Relaxed structures from a DFT study of Sr on Al's site in Al2O3 (R-3c)

They can include metastable forms and reference structures, such as a clean host or a free molecule. Learned potentials proposed many of the starting structures, and made any amorphous part.

A periodic cell (Al31O48Sr, charge -1), relaxed in r2SCAN:
80
Lattice="-4.7595 -8.2436 0 -9.5189 0 0 -4.7595 -2.7479 -8.6638" pbc="T T T"
Al -14.275 -8.247 -8.427
Al -9.508 -8.161 -8.442
Al -11.823 -4.173 -8.442
Al -7.212 -4.16 -8.442
O -13.46 -9.573 -7.558
O -8.371 -9.226 -7.608
O -11.154 -8.384 -7.575
O -15.831 -8.287 -7.559
O -13.534 -6.878 -7.558
O -8.755 -6.696 -7.598
O -10.934 -5.557 -7.598
O -6.194 -5.474 -7.574
O -13.314 -4.628 -7.609
O -8.856 -4.239 -7.598
O -11.197 -2.634 -7.574
O -6.86 -2.641 -7.609
Sr -4.756 -2.752 -7.231
Al -11.895 -6.895 -6.739
Al -7.116 -6.861 -6.738
Al -9.535 -2.739 -6.738
Al -9.516 -5.498 -6.262
Al -16.64 -9.576 -6.23
Al -11.94 -9.629 -6.23
Al -14.245 -5.534 -6.23
O -15.002 -9.726 -5.383
O -12.632 -8.137 -5.383
O -7.85 -8.101 -5.379
O -15.192 -6.878 -5.384
O -10.429 -6.876 -5.415
O -12.601 -5.642 -5.379
O -7.865 -5.602 -5.415
O -10.253 -4.018 -5.416
O -8.095 -2.755 -5.379
O -10.341 -9.68 -5.325
O -5.483 -4.124 -5.325
O -12.723 -2.694 -5.326
Al -9.526 -8.253 -4.577
Al -14.275 -8.247 -4.559
Al -11.897 -4.113 -4.578
Al -7.126 -4.13 -4.578
Al -4.756 -2.751 -4.211
Al -11.893 -6.869 -4.084
Al -7.14 -6.874 -4.084
Al -9.512 -2.754 -4.084
O -8.802 -6.976 -3.257
O -11.152 -5.375 -3.258
O -8.592 -4.142 -3.257
O -3.818 -4.105 -3.261
O -6.396 -2.885 -3.261
O -4.053 -1.26 -3.261
O -11.006 -8.225 -3.2
O -6.21 -8.246 -3.223
O -13.547 -6.987 -3.224
O -6.409 -5.425 -3.201
O -11.131 -2.843 -3.2
O -8.789 -1.26 -3.224
Al -9.515 -5.499 -2.414
Al -4.726 -5.478 -2.425
Al -7.132 -1.413 -2.425
Al -2.409 -1.362 -2.425
Al -9.543 -8.243 -1.955
Al -11.879 -4.101 -1.955
Al -7.123 -4.149 -1.955
Al -14.275 -8.246 -1.915
O -7.906 -8.363 -1.153
O -12.799 -5.461 -1.153
O -7.842 -2.674 -1.154
O -10.251 -6.754 -1.095
O -8.062 -5.507 -1.095
O -10.235 -4.237 -1.095
O -5.475 -4.239 -1.092
O -3.109 -2.631 -1.091
O -5.683 -1.384 -1.092
O -12.657 -8.351 -0.998
O -5.476 -6.795 -0.998
O -10.412 -1.352 -0.997
Al -7.213 -6.889 -0.235
Al -11.872 -6.797 -0.235
Al -9.462 -2.811 -0.236
Al -4.756 -2.751 -0.245

A periodic cell (Al31O48Sr, charge +1), relaxed in r2SCAN:
80
Lattice="-4.7595 -8.2436 0 -9.5189 0 0 -4.7595 -2.7479 -8.6638" pbc="T T T"
Al -7.269 -4.139 -8.472
Al -14.264 -8.164 -8.418
Al -9.508 -8.163 -8.442
Al -11.683 -4.069 -8.396
O -11.054 -2.517 -7.654
O -8.353 -9.271 -7.641
O -11.152 -8.377 -7.564
O -15.829 -8.196 -7.588
O -8.739 -6.699 -7.612
O -13.529 -6.593 -7.559
O -10.94 -5.564 -7.605
O -6.123 -5.369 -7.568
O -8.874 -4.252 -7.608
O -6.971 -2.633 -7.606
O -13.461 -9.461 -7.531
Sr -4.871 -2.769 -7.446
O -12.793 -4.132 -6.837
Al -9.468 -2.713 -6.75
Al -11.877 -6.894 -6.703
Al -7.112 -6.805 -6.734
Al -16.553 -9.501 -6.384
Al -9.518 -5.511 -6.27
Al -11.937 -9.623 -6.217
Al -14.251 -5.53 -6.078
O -12.654 -3.056 -5.754
O -15.035 -9.74 -5.39
O -10.3 -9.741 -5.373
O -12.645 -8.165 -5.378
O -7.837 -8.151 -5.41
O -15.205 -6.889 -5.369
O -10.425 -6.903 -5.419
O -7.869 -5.623 -5.423
O -10.236 -4.052 -5.41
O -8.108 -2.752 -5.368
O -12.619 -5.752 -5.263
O -5.53 -4.102 -5.307
Al -14.291 -8.272 -4.55
Al -9.508 -8.288 -4.626
Al -7.189 -4.154 -4.554
Al -11.836 -4.25 -4.539
Al -7.151 -6.898 -4.079
Al -9.535 -2.763 -4.099
Al -4.916 -2.788 -4.146
Al -11.906 -6.938 -4.044
O -4.045 -1.337 -3.359
O -8.81 -7.01 -3.274
O -3.845 -4.097 -3.31
O -11.193 -2.863 -3.274
O -11.011 -8.272 -3.198
O -6.228 -8.266 -3.225
O -13.57 -7.016 -3.189
O -11.166 -5.412 -3.237
O -6.446 -5.427 -3.194
O -8.623 -4.135 -3.226
O -6.48 -2.883 -3.201
O -8.821 -1.281 -3.201
Al -2.45 -1.374 -2.474
Al -9.523 -5.525 -2.424
Al -4.763 -5.481 -2.433
Al -7.18 -1.395 -2.377
Al -9.562 -8.237 -1.971
Al -11.921 -4.109 -1.973
Al -14.303 -8.235 -1.929
Al -7.156 -4.122 -1.909
O -7.927 -8.371 -1.181
O -12.832 -5.455 -1.173
O -10.242 -6.733 -1.127
O -8.091 -5.456 -1.06
O -10.28 -4.241 -1.119
O -5.491 -4.238 -1.099
O -3.106 -2.63 -1.11
O -5.673 -1.393 -1.107
O -12.667 -8.357 -0.956
O -5.507 -6.809 -0.976
O -7.897 -2.594 -1
O -10.407 -1.334 -0.975
Al -11.862 -6.77 -0.305
Al -9.587 -2.836 -0.33
Al -4.758 -2.772 -0.254
Al -7.254 -6.863 -0.238

A periodic cell (Al31O48Sr, charge +1, atomic moments summing to 1.8 μB), relaxed in r2SCAN:
80
Lattice="-4.7595 -8.2436 0 -9.5189 0 0 -4.7595 -2.7479 -8.6638" pbc="T T T"
Al -14.278 -8.25 -8.49
Al -9.518 -8.133 -8.462
Al -11.799 -4.183 -8.464
Al -7.232 -4.177 -8.466
O -8.332 -9.219 -7.617
O -11.152 -8.384 -7.578
O -8.754 -6.702 -7.597
O -10.937 -5.552 -7.597
O -6.192 -5.468 -7.574
O -13.327 -4.679 -7.612
O -8.847 -4.233 -7.596
O -11.205 -2.635 -7.573
O -6.886 -2.6 -7.621
O -13.439 -9.574 -7.53
O -15.846 -8.3 -7.528
O -13.545 -6.865 -7.526
Sr -4.747 -2.763 -7.202
Al -11.861 -6.891 -6.71
Al -7.137 -6.833 -6.709
Al -9.548 -2.767 -6.709
Al -9.516 -5.498 -6.252
Al -16.611 -9.589 -6.185
Al -11.942 -9.597 -6.188
Al -14.268 -5.557 -6.187
O -14.984 -9.728 -5.381
O -12.636 -8.122 -5.382
O -7.853 -8.11 -5.386
O -15.202 -6.892 -5.381
O -10.427 -6.876 -5.412
O -12.607 -5.64 -5.384
O -7.867 -5.602 -5.411
O -10.252 -4.019 -5.411
O -8.085 -2.753 -5.389
O -10.322 -9.687 -5.346
O -5.486 -4.114 -5.34
O -12.732 -2.706 -5.339
Al -9.521 -8.246 -4.57
Al -11.892 -4.126 -4.572
Al -7.137 -4.128 -4.571
Al -14.273 -8.248 -4.541
Al -4.754 -2.751 -4.181
Al -11.894 -6.867 -4.072
Al -7.141 -6.877 -4.073
Al -9.509 -2.752 -4.074
O -8.798 -6.98 -3.256
O -11.156 -5.375 -3.257
O -8.59 -4.137 -3.258
O -3.819 -4.106 -3.265
O -6.396 -2.882 -3.267
O -4.051 -1.261 -3.266
O -11.004 -8.228 -3.203
O -6.21 -8.246 -3.219
O -13.546 -6.988 -3.219
O -6.407 -5.422 -3.204
O -11.133 -2.84 -3.203
O -8.79 -1.261 -3.219
Al -9.515 -5.498 -2.449
Al -4.725 -5.475 -2.437
Al -7.13 -1.416 -2.439
Al -2.415 -1.361 -2.439
Al -9.535 -8.251 -1.961
Al -11.891 -4.105 -1.96
Al -7.121 -4.138 -1.962
Al -14.275 -8.245 -1.928
O -7.898 -8.352 -1.142
O -10.238 -6.758 -1.09
O -12.796 -5.473 -1.142
O -8.068 -5.491 -1.093
O -10.245 -4.245 -1.09
O -5.475 -4.234 -1.099
O -7.854 -2.672 -1.143
O -3.111 -2.631 -1.099
O -5.682 -1.385 -1.098
O -12.674 -8.373 -0.98
O -5.452 -6.793 -0.985
O -10.424 -1.325 -0.979
Al -11.866 -6.851 -0.299
Al -7.173 -6.851 -0.3
Al -9.514 -2.789 -0.299
Al -4.755 -2.75 -0.255

A periodic cell (Al31O48Sr, atomic moments summing to 0.9 μB), relaxed in r2SCAN:
80
Lattice="-4.7595 -8.2436 0 -9.5189 0 0 -4.7595 -2.7479 -8.6638" pbc="T T T"
Al -14.29 -8.249 -8.457
Al -11.795 -4.17 -8.466
Al -9.518 -8.149 -8.443
Al -7.224 -4.148 -8.448
O -8.388 -9.232 -7.599
O -11.16 -8.366 -7.576
O -15.845 -8.283 -7.551
O -8.762 -6.689 -7.597
O -10.939 -5.546 -7.595
O -6.192 -5.465 -7.572
O -13.308 -4.691 -7.608
O -8.854 -4.222 -7.595
O -11.209 -2.633 -7.571
O -6.841 -2.608 -7.613
O -13.453 -9.554 -7.549
O -13.54 -6.854 -7.528
Sr -4.731 -2.799 -7.235
Al -11.869 -6.889 -6.711
Al -7.136 -6.851 -6.728
Al -9.542 -2.733 -6.725
Al -9.515 -5.487 -6.255
Al -16.643 -9.574 -6.21
Al -11.939 -9.613 -6.224
Al -14.275 -5.554 -6.182
O -15.005 -9.723 -5.383
O -12.635 -8.128 -5.381
O -7.859 -8.099 -5.378
O -15.205 -6.888 -5.376
O -10.431 -6.867 -5.409
O -12.611 -5.637 -5.378
O -7.867 -5.597 -5.414
O -10.256 -4.011 -5.413
O -8.094 -2.747 -5.385
O -10.33 -9.684 -5.346
O -5.489 -4.117 -5.331
O -12.731 -2.699 -5.333
Al -9.527 -8.248 -4.577
Al -11.897 -4.112 -4.571
Al -7.135 -4.123 -4.575
Al -14.28 -8.249 -4.549
Al -4.758 -2.748 -4.202
Al -11.899 -6.863 -4.073
Al -7.147 -6.873 -4.076
Al -9.517 -2.75 -4.08
O -8.807 -6.973 -3.254
O -11.159 -5.371 -3.256
O -8.597 -4.135 -3.256
O -3.825 -4.102 -3.259
O -6.401 -2.88 -3.265
O -4.059 -1.257 -3.263
O -11.011 -8.225 -3.204
O -6.214 -8.244 -3.218
O -13.551 -6.985 -3.219
O -6.416 -5.42 -3.2
O -11.136 -2.837 -3.197
O -8.795 -1.256 -3.22
Al -9.521 -5.496 -2.429
Al -4.734 -5.473 -2.424
Al -7.137 -1.414 -2.437
Al -2.421 -1.357 -2.433
Al -9.543 -8.24 -1.957
Al -11.894 -4.1 -1.956
Al -7.127 -4.142 -1.957
Al -14.281 -8.235 -1.919
O -7.906 -8.352 -1.143
O -10.259 -6.754 -1.091
O -12.807 -5.46 -1.144
O -8.074 -5.491 -1.088
O -10.248 -4.24 -1.092
O -5.481 -4.23 -1.091
O -7.857 -2.668 -1.146
O -3.108 -2.623 -1.091
O -5.683 -1.383 -1.099
O -12.672 -8.359 -0.978
O -5.476 -6.784 -0.997
O -10.417 -1.331 -0.984
Al -7.2 -6.863 -0.254
Al -9.512 -2.795 -0.288
Al -11.884 -6.807 -0.246
Al -4.752 -2.748 -0.248

A periodic cell (Al75O114Sr, charge -1), relaxed in r2SCAN:
190
Lattice="7.1392 9.6176 4.3319 11.8987 -1.3739 -4.3319 -4.7595 10.9915 -4.3319" pbc="T T T"
O 8.092 7.729 -7.61
O 5.025 9.735 -7.61
O 8.295 11.388 -7.61
Sr 7.137 9.62 -7.232
Al 7.158 6.836 -6.224
Al 4.719 10.991 -6.225
Al 9.536 11.026 -6.225
O 8.8 4.211 -5.401
O 6.208 5.472 -5.409
O 10.985 5.492 -5.424
O 8.811 6.725 -5.388
O 4.02 6.753 -5.417
O 1.641 8.349 -5.424
O 11.177 8.35 -5.417
O 3.796 9.614 -5.388
O 1.624 10.881 -5.401
O 11.192 10.886 -5.409
O 4.012 12.495 -5.409
O 8.805 12.513 -5.388
O 6.215 13.749 -5.417
O 10.988 13.76 -5.401
O 8.787 15.013 -5.424
O 6.407 8.251 -5.327
O 8.686 9.668 -5.327
O 6.319 10.934 -5.327
Al 7.144 4.122 -4.571
Al 11.906 4.154 -4.577
Al 0.022 8.22 -4.577
Al 4.766 8.235 -4.567
Al 9.521 8.255 -4.567
Al 2.375 12.36 -4.571
Al 7.126 12.363 -4.567
Al 11.893 12.371 -4.571
Al 9.485 16.479 -4.577
Al 7.137 9.618 -4.196
Al 11.902 1.468 -4.108
Al 4.761 5.495 -4.093
Al 9.518 5.498 -4.092
Al -2.302 9.566 -4.108
Al 2.38 9.616 -4.092
Al 11.896 9.621 -4.093
Al 4.755 13.737 -4.093
Al 9.514 13.739 -4.092
Al 11.813 17.819 -4.108
O 7.861 2.876 -3.251
O 12.636 2.937 -3.264
O 10.436 4.126 -3.251
O 3.109 5.387 -3.256
O 12.626 5.414 -3.26
O 0.753 6.966 -3.26
O -1.397 8.196 -3.264
O 12.816 8.245 -3.256
O 0.732 9.506 -3.251
O 0.937 12.362 -3.251
O 12.614 13.615 -3.251
O 5.488 15.222 -3.257
O 10.244 15.22 -3.252
O 8.034 16.473 -3.26
O 10.173 17.719 -3.264
O 7.928 0.094 -3.221
O 10.247 1.254 -3.244
O 5.68 4.121 -3.249
O 7.864 5.391 -3.246
O 5.469 6.958 -3.215
O 10.249 6.98 -3.247
O 3.298 8.241 -3.247
O 8.069 8.251 -3.24
O 5.488 9.494 -3.24
O 10.276 9.502 -3.215
O -1.661 11.106 -3.244
O 3.114 11.102 -3.246
O 7.855 11.108 -3.24
O 12.626 11.103 -3.249
O 5.669 12.393 -3.215
O 10.435 12.361 -3.246
O 3.106 13.628 -3.249
O 7.865 13.631 -3.247
O -1.506 13.695 -3.221
O 14.99 15.064 -3.221
O 12.826 16.493 -3.244
Al 9.516 2.745 -2.407
Al 14.292 2.75 -2.416
Al 4.749 2.76 -2.407
Al -2.388 6.855 -2.416
Al 2.388 6.875 -2.411
Al 7.138 6.886 -2.416
Al 11.888 6.876 -2.411
Al -0.003 10.994 -2.407
Al 4.772 10.983 -2.416
Al 9.503 10.984 -2.416
Al 14.27 10.978 -2.407
Al 2.393 15.114 -2.407
Al 7.137 15.102 -2.411
Al 11.9 15.114 -2.407
Al 9.508 19.248 -2.416
Al 4.75 0.007 -1.928
Al 2.393 4.146 -1.949
Al 7.14 4.134 -1.929
Al 11.897 4.13 -1.934
Al 0.005 8.239 -1.934
Al 4.766 8.247 -1.932
Al 9.511 8.249 -1.932
Al 14.248 8.245 -1.949
Al 2.387 12.358 -1.929
Al 7.136 12.357 -1.932
Al 11.886 12.361 -1.929
Al 16.654 12.356 -1.928
Al 0.008 16.49 -1.928
Al 4.771 16.462 -1.949
Al 9.51 16.484 -1.934
O 1.474 2.789 -1.15
O 15.883 8.127 -1.15
O 4.055 17.937 -1.15
O 4.04 1.5 -1.087
O 6.223 2.753 -1.084
O -0.726 4.022 -1.086
O 4.044 4.03 -1.099
O 8.788 4.016 -1.087
O 1.658 5.62 -1.093
O 6.413 5.615 -1.078
O 11.164 5.607 -1.095
O 15.915 5.606 -1.086
O 3.839 6.877 -1.08
O 8.595 6.876 -1.08
O 13.339 6.871 -1.093
O 1.652 8.136 -1.095
O 6.41 8.134 -1.071
O 11.16 8.132 -1.079
O 4.034 9.726 -1.08
O 8.786 9.73 -1.071
O 13.524 9.732 -1.099
O 1.461 10.989 -1.088
O 6.216 10.989 -1.071
O 10.966 10.992 -1.078
O 15.716 10.994 -1.087
O 4.033 12.246 -1.078
O 8.783 12.251 -1.08
O 13.539 12.258 -1.084
O 1.65 13.841 -1.084
O 6.413 13.844 -1.08
O 11.164 13.848 -1.088
O 3.845 15.091 -1.099
O 8.598 15.109 -1.095
O 1.656 16.359 -1.087
O 6.415 16.362 -1.093
O 6.223 19.225 -1.086
Al 9.517 5.498 -0.253
Al 2.38 9.616 -0.253
Al 9.515 13.739 -0.253
Al 2.419 1.456 -0.232
Al 4.763 5.509 -0.243
Al 7.137 9.618 -0.24
Al 11.883 9.616 -0.243
Al 16.565 9.613 -0.232
Al 4.766 13.729 -0.243
Al 2.429 17.784 -0.233
Al 4.814 2.773 0.241
Al 2.38 6.874 0.232
Al 7.141 6.87 0.24
Al 11.893 6.869 0.232
Al 4.757 10.988 0.24
Al 9.515 10.994 0.24
Al 14.226 11.028 0.241
Al 2.372 15.052 0.241
Al 7.14 15.11 0.232
O 5.519 4.262 1.076
O 3.312 5.511 1.081
O 8.066 5.49 1.069
O 5.496 6.779 1.101
O 10.253 6.752 1.063
O 3.098 8.352 1.063
O 7.863 8.358 1.097
O 12.607 8.358 1.081
O 5.684 9.619 1.098
O 10.417 9.615 1.101
O 3.099 10.878 1.069
O 7.865 10.876 1.097
O 12.584 10.894 1.076
O 5.5 12.459 1.101
O 10.248 12.485 1.069
O 3.309 13.697 1.076
O 8.061 13.749 1.063
O 5.493 14.984 1.081
Al 9.514 8.218 1.921
Al 4.737 8.259 1.921
Al 7.162 12.376 1.921
Al 7.137 9.618 2.413
O 6.237 8.262 3.328
O 8.762 9.515 3.328
O 6.414 11.075 3.328

A periodic cell (Al75O114Sr, atomic moments summing to 0.9 μB), relaxed in r2SCAN:
190
Lattice="7.1392 9.6176 4.3319 11.8987 -1.3739 -4.3319 -4.7595 10.9915 -4.3319" pbc="T T T"
O 8.1 7.678 -7.614
O 5.058 9.754 -7.614
O 8.264 11.37 -7.602
Sr 7.164 9.557 -7.22
Al 7.132 6.805 -6.177
Al 4.713 11.002 -6.228
Al 9.534 11.03 -6.214
O 8.792 4.22 -5.401
O 6.198 5.459 -5.399
O 10.983 5.5 -5.42
O 8.804 6.732 -5.385
O 4.022 6.754 -5.419
O 1.645 8.351 -5.423
O 11.172 8.353 -5.415
O 3.801 9.617 -5.394
O 1.624 10.882 -5.401
O 11.185 10.887 -5.408
O 4.01 12.496 -5.407
O 8.8 12.514 -5.388
O 6.211 13.75 -5.416
O 10.982 13.76 -5.402
O 8.783 15.014 -5.422
O 6.405 8.249 -5.325
O 8.678 9.665 -5.328
O 6.329 10.924 -5.343
Al 7.138 4.112 -4.558
Al 11.904 4.158 -4.573
Al 0.031 8.214 -4.578
Al 4.755 8.236 -4.559
Al 9.524 8.255 -4.554
Al 2.37 12.363 -4.569
Al 7.127 12.37 -4.566
Al 11.889 12.373 -4.57
Al 9.48 16.482 -4.577
Al 7.137 9.618 -4.176
Al 11.889 1.474 -4.109
Al 4.751 5.492 -4.084
Al 9.511 5.501 -4.076
Al -2.266 9.571 -4.14
Al 2.379 9.62 -4.088
Al 11.895 9.625 -4.088
Al 4.752 13.739 -4.092
Al 9.511 13.742 -4.089
Al 11.803 17.827 -4.115
O 12.63 2.935 -3.261
O 10.431 4.129 -3.25
O 3.103 5.388 -3.254
O 12.621 5.415 -3.258
O 0.745 6.971 -3.258
O -1.406 8.203 -3.263
O 12.812 8.25 -3.253
O 0.726 9.509 -3.253
O 12.623 13.63 -3.251
O 5.482 15.222 -3.253
O 10.242 15.227 -3.254
O 8.036 16.478 -3.258
O 10.181 17.73 -3.26
O 7.938 0.081 -3.222
O 10.241 1.261 -3.246
O 7.856 2.872 -3.248
O 5.674 4.121 -3.242
O 7.857 5.39 -3.243
O 5.466 6.96 -3.217
O 10.245 6.984 -3.243
O 3.294 8.244 -3.246
O 8.064 8.251 -3.238
O 5.486 9.498 -3.243
O 10.269 9.506 -3.216
O -1.676 11.099 -3.241
O 3.108 11.105 -3.245
O 7.854 11.11 -3.242
O 12.623 11.112 -3.248
O 0.927 12.364 -3.249
O 5.668 12.386 -3.225
O 10.437 12.368 -3.244
O 3.103 13.629 -3.248
O 7.862 13.633 -3.246
O -1.536 13.686 -3.219
O 15.007 15.105 -3.195
O 12.837 16.501 -3.244
Al 4.744 2.76 -2.406
Al 9.511 2.751 -2.405
Al 14.281 2.758 -2.411
Al -2.354 6.855 -2.389
Al 2.385 6.875 -2.409
Al 7.132 6.885 -2.409
Al 11.886 6.879 -2.408
Al -0.006 10.996 -2.402
Al 4.765 10.985 -2.412
Al 9.502 10.989 -2.412
Al 14.264 10.986 -2.407
Al 2.386 15.111 -2.418
Al 7.134 15.105 -2.411
Al 11.887 15.114 -2.405
Al 9.498 19.248 -2.409
Al 4.75 0.01 -1.931
Al 2.387 4.147 -1.945
Al 7.132 4.133 -1.921
Al 11.892 4.134 -1.93
Al 0.011 8.249 -1.929
Al 4.76 8.249 -1.927
Al 9.507 8.252 -1.923
Al 14.243 8.251 -1.945
Al 2.382 12.36 -1.927
Al 7.133 12.36 -1.929
Al 11.883 12.364 -1.923
Al 16.65 12.361 -1.927
Al -0.008 16.489 -1.934
Al 4.769 16.462 -1.95
Al 9.509 16.484 -1.932
O 4.03 1.495 -1.082
O 1.465 2.787 -1.142
O 6.215 2.752 -1.081
O -0.732 4.028 -1.085
O 4.035 4.025 -1.093
O 8.782 4.016 -1.085
O 1.652 5.623 -1.091
O 6.406 5.615 -1.073
O 11.16 5.61 -1.091
O 15.917 5.611 -1.085
O 3.835 6.878 -1.077
O 8.589 6.877 -1.076
O 13.338 6.874 -1.09
O 1.65 8.14 -1.093
O 6.404 8.135 -1.07
O 11.156 8.134 -1.077
O 15.885 8.131 -1.143
O 4.029 9.731 -1.079
O 8.781 9.732 -1.069
O 13.523 9.737 -1.095
O 1.455 10.993 -1.085
O 6.211 10.993 -1.071
O 10.963 10.993 -1.076
O 15.712 11.001 -1.088
O 4.027 12.254 -1.076
O 8.779 12.253 -1.079
O 13.535 12.259 -1.08
O 1.646 13.847 -1.085
O 6.407 13.848 -1.081
O 11.158 13.85 -1.087
O 3.834 15.104 -1.088
O 8.594 15.112 -1.093
O 1.647 16.359 -1.087
O 6.411 16.365 -1.091
O 4.043 17.943 -1.145
O 6.226 19.221 -1.095
Al 9.513 5.498 -0.254
Al 2.375 9.622 -0.251
Al 9.51 13.74 -0.251
Al 2.382 17.801 -0.29
Al 2.406 1.453 -0.236
Al 4.754 5.507 -0.244
Al 7.131 9.621 -0.244
Al 11.88 9.617 -0.243
Al 16.572 9.628 -0.245
Al 4.763 13.735 -0.244
Al 4.8 2.769 0.24
Al 2.373 6.877 0.233
Al 7.134 6.872 0.239
Al 11.89 6.871 0.233
Al 4.752 10.994 0.24
Al 9.511 10.997 0.241
Al 14.224 11.023 0.241
Al 2.365 15.06 0.225
Al 7.139 15.11 0.232
O 5.506 4.259 1.077
O 3.305 5.512 1.083
O 8.058 5.492 1.074
O 10.248 6.75 1.065
O 5.491 6.781 1.107
O 3.09 8.358 1.065
O 7.856 8.36 1.101
O 12.603 8.36 1.082
O 5.679 9.622 1.099
O 10.41 9.617 1.104
O 3.095 10.886 1.072
O 7.861 10.878 1.101
O 12.584 10.892 1.079
O 5.491 12.466 1.102
O 10.243 12.486 1.073
O 3.3 13.723 1.081
O 8.057 13.75 1.066
O 5.492 14.991 1.084
Al 9.511 8.215 1.902
Al 4.724 8.264 1.909
Al 7.155 12.382 1.919
Al 7.132 9.63 2.403
O 6.237 8.278 3.336
O 8.748 9.505 3.346
O 6.41 11.081 3.325

A periodic cell (Al31O48Sr, charge -1), relaxed in HSE06:
80
Lattice="-4.7595 -8.2436 0 -9.5189 0 0 -4.7595 -2.7479 -8.6638" pbc="T T T"
Al -14.275 -8.247 -8.425
Al -9.51 -8.162 -8.443
Al -11.824 -4.171 -8.443
Al -7.211 -4.162 -8.443
O -13.46 -9.572 -7.557
O -8.377 -9.235 -7.61
O -11.155 -8.384 -7.571
O -15.831 -8.289 -7.558
O -13.535 -6.878 -7.557
O -8.757 -6.698 -7.598
O -10.935 -5.554 -7.598
O -6.194 -5.475 -7.571
O -13.318 -4.618 -7.609
O -8.853 -4.24 -7.597
O -11.196 -2.632 -7.571
O -6.849 -2.642 -7.61
Sr -4.756 -2.751 -7.218
Al -11.896 -6.894 -6.739
Al -7.116 -6.862 -6.739
Al -9.534 -2.739 -6.739
Al -9.515 -5.498 -6.263
Al -16.639 -9.578 -6.229
Al -11.94 -9.628 -6.229
Al -14.246 -5.535 -6.229
O -15 -9.727 -5.384
O -12.631 -8.136 -5.384
O -7.852 -8.103 -5.381
O -15.194 -6.879 -5.384
O -10.431 -6.876 -5.416
O -12.602 -5.64 -5.381
O -7.864 -5.604 -5.416
O -10.252 -4.017 -5.416
O -8.093 -2.756 -5.381
O -10.338 -9.683 -5.328
O -5.482 -4.12 -5.329
O -12.727 -2.696 -5.328
Al -9.528 -8.254 -4.578
Al -14.275 -8.247 -4.561
Al -11.895 -4.111 -4.578
Al -7.123 -4.132 -4.578
Al -4.756 -2.75 -4.21
Al -11.894 -6.866 -4.084
Al -7.142 -6.874 -4.085
Al -9.511 -2.755 -4.085
O -8.804 -6.976 -3.259
O -11.151 -5.373 -3.26
O -8.59 -4.144 -3.26
O -3.817 -4.104 -3.261
O -6.397 -2.886 -3.261
O -4.053 -1.259 -3.261
O -11.005 -8.224 -3.2
O -6.208 -8.246 -3.226
O -13.548 -6.987 -3.226
O -6.409 -5.424 -3.2
O -11.131 -2.843 -3.2
O -8.789 -1.259 -3.226
Al -9.515 -5.498 -2.412
Al -4.725 -5.478 -2.425
Al -7.133 -1.413 -2.425
Al -2.409 -1.36 -2.425
Al -9.543 -8.243 -1.955
Al -7.124 -4.15 -1.955
Al -11.879 -4.102 -1.954
Al -14.275 -8.246 -1.915
O -7.905 -8.365 -1.152
O -12.801 -5.46 -1.152
O -7.84 -2.673 -1.154
O -10.252 -6.754 -1.095
O -8.062 -5.509 -1.094
O -10.233 -4.235 -1.095
O -5.474 -4.239 -1.092
O -3.109 -2.63 -1.092
O -5.684 -1.385 -1.092
O -12.658 -8.352 -0.998
O -5.474 -6.797 -0.998
O -10.413 -1.35 -0.997
Al -7.211 -6.89 -0.234
Al -11.874 -6.798 -0.234
Al -9.461 -2.808 -0.234
Al -4.756 -2.751 -0.244

A periodic cell (Al31O48Sr, charge +1, net moment 2 μB), relaxed in HSE06:
80
Lattice="-4.7595 -8.2436 0 -9.5189 0 0 -4.7595 -2.7479 -8.6638" pbc="T T T"
Al -14.262 -8.247 -8.513
Al -9.491 -8.112 -8.478
Al -7.24 -4.195 -8.48
Al -11.84 -4.195 -8.431
O -8.237 -9.197 -7.63
O -11.134 -8.393 -7.584
O -8.757 -6.703 -7.593
O -10.944 -5.563 -7.597
O -6.217 -5.463 -7.568
O -13.361 -4.596 -7.596
O -8.849 -4.248 -7.596
O -11.185 -2.633 -7.578
O -6.948 -2.565 -7.619
O -13.415 -9.632 -7.504
O -15.873 -8.292 -7.49
O -13.575 -6.909 -7.55
Sr -4.775 -2.697 -7.24
Al -11.9 -6.893 -6.738
Al -7.149 -6.804 -6.681
Al -9.556 -2.807 -6.695
Al -9.535 -5.515 -6.254
Al -14.256 -5.512 -6.216
Al -16.605 -9.611 -6.146
Al -11.94 -9.59 -6.133
O -14.973 -9.728 -5.381
O -12.642 -8.121 -5.379
O -7.853 -8.115 -5.373
O -15.205 -6.873 -5.387
O -10.44 -6.885 -5.413
O -12.61 -5.643 -5.389
O -7.881 -5.605 -5.402
O -5.5 -4.088 -5.358
O -10.255 -4.025 -5.411
O -8.086 -2.76 -5.372
O -10.324 -9.676 -5.336
O -12.743 -2.707 -5.349
Al -9.525 -8.244 -4.565
Al -11.903 -4.123 -4.583
Al -7.126 -4.134 -4.573
Al -14.277 -8.232 -4.548
Al -4.759 -2.752 -4.203
Al -11.894 -6.865 -4.084
Al -7.143 -6.877 -4.067
Al -9.502 -2.754 -4.06
O -11.155 -5.374 -3.261
O -8.584 -4.141 -3.253
O -3.812 -4.104 -3.275
O -6.395 -2.885 -3.261
O -4.055 -1.26 -3.263
O -11.005 -8.22 -3.191
O -6.206 -8.246 -3.22
O -13.548 -6.991 -3.225
O -8.802 -6.98 -3.25
O -6.405 -5.428 -3.194
O -11.129 -2.841 -3.201
O -8.787 -1.261 -3.219
Al -9.517 -5.493 -2.46
Al -4.71 -5.469 -2.458
Al -7.126 -1.421 -2.426
Al -2.416 -1.366 -2.445
Al -9.53 -8.261 -1.961
Al -11.88 -4.102 -1.962
Al -7.119 -4.131 -1.963
Al -14.273 -8.267 -1.937
O -12.787 -5.479 -1.156
O -7.888 -8.351 -1.149
O -10.226 -6.757 -1.079
O -8.057 -5.505 -1.097
O -10.24 -4.244 -1.086
O -5.466 -4.24 -1.105
O -7.847 -2.677 -1.136
O -3.122 -2.633 -1.105
O -5.693 -1.379 -1.086
O -12.675 -8.381 -1
O -5.418 -6.81 -0.969
O -10.43 -1.329 -0.968
Al -11.861 -6.904 -0.356
Al -7.126 -6.84 -0.347
Al -4.771 -2.742 -0.253
Al -9.483 -2.793 -0.236
